Relaxed structures: NbNi2

Films of NbNi2 with (10-10) faces were cut to different thicknesses. Each has the bulk's composition, and bare surfaces. The in-plane lattice was held at the bulk's, and all atoms relaxed.

The (10-10) surface of NbNi2 (P63/mmc), 4.1 Å film, relaxed in r2SCAN:
12
Lattice="4.7618 0 0 0 7.7508 0 0 0 15.7691" pbc="T T F"
Ni 2.381 1.938 6.475
Nb 0 0.404 6.729
Nb 0 3.472 6.729
Ni 1.163 5.813 7.278
Ni 3.599 5.813 7.278
Ni 2.381 0 7.885
Ni 2.381 3.875 7.885
Ni 1.163 1.938 8.491
Ni 3.599 1.938 8.491
Nb 0 4.279 9.04
Nb 0 7.347 9.04
Ni 2.381 5.813 9.294

The (10-10) surface of NbNi2 (P63/mmc), 4.1 Å film, relaxed in PBEsol:
12
Lattice="4.7415 0 0 0 7.7103 0 0 0 15.7691" pbc="T T F"
Ni 2.371 1.928 6.477
Nb 0 0.422 6.736
Nb 0 3.433 6.736
Ni 1.157 5.783 7.268
Ni 3.584 5.783 7.268
Ni 2.371 0 7.885
Ni 2.371 3.855 7.885
Ni 1.157 1.928 8.501
Ni 3.584 1.928 8.501
Nb 0 4.278 9.034
Nb 0 7.288 9.034
Ni 2.371 5.783 9.292

The (10-10) surface of NbNi2 (P63/mmc), 8.2 Å film, relaxed in r2SCAN:
24
Lattice="4.7618 0 0 0 7.7508 0 0 0 19.8751" pbc="T T F"
Ni 2.381 1.938 6.437
Nb 0 0.372 6.751
Nb 0 3.503 6.751
Ni 1.139 5.813 7.288
Ni 3.623 5.813 7.288
Ni 2.381 0.005 7.814
Ni 2.381 3.871 7.814
Ni 1.179 1.938 8.497
Ni 3.583 1.938 8.497
Nb 0 4.336 9.312
Ni 2.381 5.813 9.308
Nb 0 7.29 9.312
Nb 2.381 0.46 10.563
Ni 0 1.938 10.568
Nb 2.381 3.415 10.563
Ni 1.202 5.813 11.378
Ni 3.56 5.813 11.378
Ni 0 3.88 12.061
Ni 0 7.746 12.061
Ni 1.242 1.938 12.587
Ni 3.52 1.938 12.587
Nb 2.381 4.247 13.124
Nb 2.381 7.379 13.124
Ni 0 5.813 13.438

The (10-10) surface of NbNi2 (P63/mmc), 8.2 Å film, relaxed in PBEsol:
24
Lattice="4.7415 0 0 0 7.7103 0 0 0 19.8751" pbc="T T F"
Ni 2.371 1.928 6.442
Nb 0 0.382 6.762
Nb 0 3.473 6.762
Ni 1.133 5.783 7.287
Ni 3.609 5.783 7.287
Ni 2.371 0.004 7.825
Ni 2.371 3.851 7.825
Ni 1.171 1.928 8.506
Ni 3.57 1.928 8.506
Nb 0 4.317 9.318
Ni 2.371 5.783 9.307
Nb 0 7.248 9.318
Nb 2.371 0.462 10.557
Ni 0 1.928 10.568
Nb 2.371 3.393 10.557
Ni 1.199 5.783 11.369
Ni 3.542 5.783 11.369
Ni 0 3.86 12.05
Ni 0 7.706 12.05
Ni 1.238 1.928 12.588
Ni 3.503 1.928 12.588
Nb 2.371 4.237 13.113
Nb 2.371 7.328 13.113
Ni 0 5.783 13.433

The (10-10) surface of NbNi2 (P63/mmc), 12.3 Å film, relaxed in r2SCAN:
36
Lattice="4.7618 0 0 0 7.7508 0 0 0 23.9811" pbc="T T F"
Ni 2.381 1.938 6.444
Nb 0 0.379 6.753
Nb 0 3.497 6.753
Ni 1.142 5.813 7.263
Ni 3.619 5.813 7.263
Ni 2.381 0.005 7.816
Ni 2.381 3.871 7.816
Ni 1.187 1.938 8.517
Ni 3.575 1.938 8.517
Nb 0 4.334 9.27
Ni 2.381 5.813 9.288
Nb 0 7.292 9.27
Nb 2.381 0.42 10.596
Ni 0 1.938 10.568
Nb 2.381 3.456 10.596
Ni 1.212 5.813 11.352
Ni 3.549 5.813 11.352
Ni 0 0 11.991
Ni 0 3.875 11.991
Ni 1.212 1.938 12.629
Ni 3.549 1.938 12.629
Nb 2.381 4.295 13.385
Ni 0 5.813 13.413
Nb 2.381 7.331 13.385
Nb 0 0.459 14.712
Ni 2.381 1.938 14.693
Nb 0 3.417 14.712
Ni 1.187 5.813 15.464
Ni 3.575 5.813 15.464
Ni 2.381 3.88 16.165
Ni 2.381 7.746 16.165
Ni 1.142 1.938 16.718
Ni 3.619 1.938 16.718
Nb 0 4.254 17.228
Nb 0 7.372 17.228
Ni 2.381 5.813 17.537

The (10-10) surface of NbNi2 (P63/mmc), 12.3 Å film, relaxed in PBEsol:
36
Lattice="4.7415 0 0 0 7.7103 0 0 0 23.9811" pbc="T T F"
Ni 2.371 1.928 6.454
Nb 0 0.39 6.772
Nb 0 3.465 6.772
Ni 1.136 5.783 7.27
Ni 3.606 5.783 7.27
Ni 2.371 0.004 7.832
Ni 2.371 3.851 7.832
Ni 1.179 1.928 8.531
Ni 3.562 1.928 8.531
Nb 0 4.316 9.29
Ni 2.371 5.783 9.291
Nb 0 7.25 9.29
Nb 2.371 0.419 10.605
Ni 0 1.928 10.573
Nb 2.371 3.437 10.605
Ni 1.208 5.783 11.349
Ni 3.533 5.783 11.349
Ni 0 0 11.991
Ni 0 3.855 11.991
Ni 1.208 1.928 12.633
Ni 3.533 1.928 12.633
Nb 2.371 4.274 13.376
Ni 0 5.783 13.408
Nb 2.371 7.292 13.376
Nb 0 0.46 14.691
Ni 2.371 1.928 14.69
Nb 0 3.395 14.691
Ni 1.179 5.783 15.45
Ni 3.562 5.783 15.45
Ni 2.371 3.86 16.149
Ni 2.371 7.706 16.149
Ni 1.136 1.928 16.711
Ni 3.606 1.928 16.711
Nb 0 4.245 17.21
Nb 0 7.321 17.21
Ni 2.371 5.783 17.528
